Computed properties of V3Mo2Cr4 (P-3m1)

The starting structure is a calculated one from the Alexandria database (agm005640088).

The geometry is from r2SCAN (VASP, 500 eV cutoff) under symmetry constraints. Values from PBEsol (GPAW) and the machine-learned potential PET-OMat-S follow a separate relaxation.

Computing times, on virtual CPUs of a shared Intel Xeon server
Method | k-points | One run
r2SCAN (VASP) | 9×9×5 | not given
r2SCAN (GPAW) | 9×9×5 | 3.6 min on 8 CPUs
PBEsol (GPAW) | 9×9×5 | 2.4 min on 4 CPUs
r2SCAN+rVV10 (VASP) | 9×9×5 | not given
PET-OMat-S | n/a | under 1 s on 1 CPU
One run is the wall time to compute the 9-atom cell from scratch, at fixed geometry with those k-points, plus any analysis of its bands, orbitals and charges, which differs between methods.

The properties listed below are for a state with no moment on Cr. The density of states is a broadened average over interpolated bands, and can be 20% or more from the value at the Fermi level itself. The k-mesh alone can make changes of about 3% in the density of states, so its trend here is hardly resolved.

The crystal is trigonal (P-3m1). Its primitive cell in JSON:
{"lattice_angstrom": [[3.6121, 2.0855, 0.0], [-3.6121, 2.0855, 0.0], [0.0, 0.0, 7.6883]], "species": ["V", "V", "V", "Cr", "Cr", "Cr", "Cr", "Mo", "Mo"], "fractional": [[0.0, 0.0, 0.0], [0.3333, 0.6667, 0.4388], [0.6667, 0.3333, 0.5612], [0.0, 0.0, 0.3393], [0.0, 0.0, 0.6607], [0.3333, 0.6667, 0.1114], [0.6667, 0.3333, 0.8886], [0.3333, 0.6667, 0.7804], [0.6667, 0.3333, 0.2196]]}

At 0 K, PET-OMat-S finds no imaginary vibration in a supercell of 36 atoms. In r2SCAN it is unstable against its elements.

Method | Formation energy (eV/atom) | Volume per atom (Å³) | Bulk modulus (GPa) | Density of states at E_F (states/eV per atom)
r2SCAN | 0.057 | 12.87 | n/a | 0.53
PBEsol | −0.062 | 12.67 | n/a | 0.56
PET-OMat-S | −0.058 | 13.06 | 224 | n/a

It has no band gap in r2SCAN, and the states at the Fermi level are mainly Cr d and V d.